Monoclinic HBiS2 from first principles

HBiS2 was modelled from HSbS2 (C2/m) by replacing Sb by Bi.

We optimised the atoms and lattice with plane-wave rVV10 in our DFT code, keeping the symmetry. For comparison we relaxed it with the hybrid HSE06+D3(BJ) (our DFT code) and r2SCAN+D3(BJ) (our DFT code).

Computing times, on virtual CPUs of a shared AMD EPYC server
Method | k-points | One run
rVV10 (our DFT code) | 7×5×7 | 60 s on 1 CPU
r2SCAN+D3(BJ) (our DFT code) | 7×5×7 | 35 s on 1 CPU
HSE06+D3(BJ) (our DFT code) | 4×3×4 | 45 s on 1 CPU
HSE06+D3(BJ) (VASP) | 4×3×4 | not given
One run is the wall time to compute the 8-atom cell from scratch, at fixed geometry with those k-points, plus any analysis of its bands, orbitals and charges, which differs between methods. Semilocal runs correct the energies, forces and stresses of HSE06+D3(BJ) (our DFT code) and HSE06+D3(BJ) (VASP) for a coarse k-mesh, and a single run's time leaves them out.

A machine-learned potential finds that this structure, once disturbed, distorts and gains at least 19 meV per atom. Spin-orbit coupling is left out of the properties listed below, though the crystal holds Bi. The formation energy's elemental references include the S8 molecule. HSE06+D3(BJ) (our DFT code): In tests on layered crystals, this functional made a layer's own lattice about 1% too small, and put the layers about 3% too close. The HSE06+D3(BJ) k-mesh is coarse, which can put its gap about 0.05 eV off. The geometry comes from the rVV10 functional, which tends to make lattice constants too large, by up to about 3%.

Monoclinic, C2/m (No. 12), with a = 16.441 Å, b = 4.137 Å, c = 5.638 Å, β = 92.3°
H 4i (0.4271, 0, 0.018)
S 4i (0.1915, 0, 0.246), 4i (0.4372, 0, 0.259)
Bi 4i (0.1823, 0, 0.734)

Bi has 6 S at 2.76 to 2.93 Å.

Property | rVV10 | HSE06+D3(BJ) | r2SCAN+D3(BJ)
Band gap (eV) | 1.16 | 1.58 | 1.44
Formation energy (eV/atom) | −0.352 | −0.343 | −0.358
Volume per atom (Å³) | 23.95 | 22.19 | 23.55
Mean static permittivity | n/a | n/a | 63.2
Harmonic-mean electron mass (m_e) | 0.199 | 0.174 | 0.263
Harmonic-mean hole mass (m_e) | 0.31 | 0.23 | 0.44

In rVV10 the gap is indirect; the valence edge is mainly S p; the conduction edge is mainly Bi p. Local-orbital BLYP+D3 in the program SIESTA has no result, as its relaxation didn't settle in 14 steps. The machine-learned potential MACE-MPA-0+D3(BJ) has no result, as it relaxes the crystal to another structure.

At 0 K, rVV10 finds it unstable against strain.